Relaxed structures: Ga2NAs

Films of Ga2NAs with (11-20) faces were cut to different thicknesses. Each has the bulk's composition, and bare surfaces. Indices refer to the conventional cell of the ordered crystal (P3m1). The in-plane lattice was held at the bulk's, and all atoms relaxed.

The (11-20) surface of Ga2NAs (P3m1), 3.6 Å film, relaxed in PBEsol:
16
Lattice="11.9052 0 0 0 6.2114 0 0 0 14.7926" pbc="T T F"
As 0.727 3.108 5.938
As 3.925 5.223 6.003
Ga 2.872 3.328 6.999
Ga 6.036 5.002 7.103
N 6.955 3.409 7.212
N 9.726 4.913 7.168
Ga 8.789 3.345 7.281
Ga 11.567 4.8 7.265
Ga 8.789 0.24 7.511
Ga 11.567 1.694 7.527
N 6.955 0.303 7.581
N 9.726 1.807 7.624
Ga 6.036 1.896 7.69
Ga 2.872 0.222 7.793
As 3.925 2.117 8.79
As 0.727 0.003 8.855

The (11-20) surface of Ga2NAs (P3m1), 5.4 Å film, relaxed in PBEsol:
24
Lattice="11.9052 0 0 0 6.2114 0 0 0 16.5852" pbc="T T F"
As 0.502 2.867 5.996
As 3.992 5.447 6.01
Ga 2.806 3.427 6.558
Ga 11.416 4.92 6.659
N 6.983 3.168 6.791
N 9.568 5.08 6.768
Ga 6.186 4.881 6.896
Ga 8.811 3.37 6.96
As 0.719 0.011 8.293
Ga 6.409 2.015 8.293
N 9.575 2.021 8.293
As 3.913 2.135 8.293
Ga 11.582 2.208 8.293
Ga 3.185 6.056 8.293
N 6.928 6.209 8.293
Ga 8.953 6.196 8.293
Ga 8.811 3.37 9.625
Ga 6.186 4.881 9.689
N 6.983 3.168 9.794
N 9.568 5.08 9.817
Ga 11.416 4.92 9.926
Ga 2.806 3.427 10.027
As 0.502 2.867 10.589
As 3.992 5.447 10.575

The (11-20) surface of Ga2NAs (P3m1), 7.2 Å film, relaxed in PBEsol:
32
Lattice="11.9052 0 0 0 6.2114 0 0 0 18.3778" pbc="T T F"
As 0.525 2.897 5.825
As 4.028 5.391 5.874
Ga 2.809 3.442 6.547
Ga 11.432 4.848 6.72
N 9.601 5.023 6.939
N 6.944 3.267 7.038
Ga 6.111 4.954 7.074
Ga 8.766 3.38 7.202
Ga 11.535 2.134 8.043
Ga 3.058 6.111 8.022
N 6.954 0.032 8.307
Ga 8.956 0.024 8.265
Ga 6.368 2.012 8.344
N 9.563 2.007 8.31
As 3.901 2.112 8.262
As 0.643 6.198 8.299
Ga 6.368 5.118 10.034
As 0.643 3.092 10.079
N 6.954 3.138 10.071
Ga 8.956 3.13 10.113
N 9.563 5.113 10.068
As 3.901 5.217 10.116
Ga 11.535 5.24 10.335
Ga 3.058 3.006 10.356
Ga 8.766 0.274 11.176
N 6.944 0.162 11.34
Ga 6.111 1.849 11.304
N 9.601 1.917 11.439
Ga 11.432 1.742 11.658
Ga 2.809 0.336 11.831
As 4.028 2.285 12.504
As 0.525 6.003 12.552

The (11-20) surface of Ga2NAs (P3m1), 9.0 Å film, relaxed in PBEsol:
40
Lattice="11.9052 0 0 0 6.2114 0 0 0 20.1703" pbc="T T F"
As 0.475 2.892 5.8
As 4.069 5.414 5.87
Ga 2.795 3.461 6.437
Ga 11.368 4.866 6.618
N 9.561 5.048 6.989
N 6.934 3.255 7.098
Ga 6.101 4.94 7.151
Ga 8.746 3.401 7.264
Ga 3.083 6.11 8.019
As 3.905 2.11 8.102
Ga 11.534 2.145 8.05
As 0.655 6.207 8.134
N 6.945 0.027 8.446
Ga 8.949 0.005 8.406
N 9.562 2.011 8.401
Ga 6.363 2.025 8.458
Ga 2.947 3.047 10.085
N 6.999 3.038 10.085
Ga 8.995 3.028 10.085
As 0.533 3.08 10.085
Ga 6.475 5.126 10.085
As 3.981 5.195 10.085
N 9.496 5.2 10.085
Ga 11.471 5.246 10.085
N 6.945 0.027 11.724
Ga 6.363 2.025 11.713
Ga 8.949 0.005 11.764
N 9.562 2.011 11.769
As 0.655 6.207 12.036
As 3.905 2.11 12.069
Ga 11.534 2.145 12.12
Ga 3.083 6.11 12.152
Ga 8.746 3.401 12.906
Ga 6.101 4.94 13.02
N 6.934 3.255 13.073
N 9.561 5.048 13.181
Ga 11.368 4.866 13.552
Ga 2.795 3.461 13.733
As 4.069 5.414 14.301
As 0.475 2.892 14.371
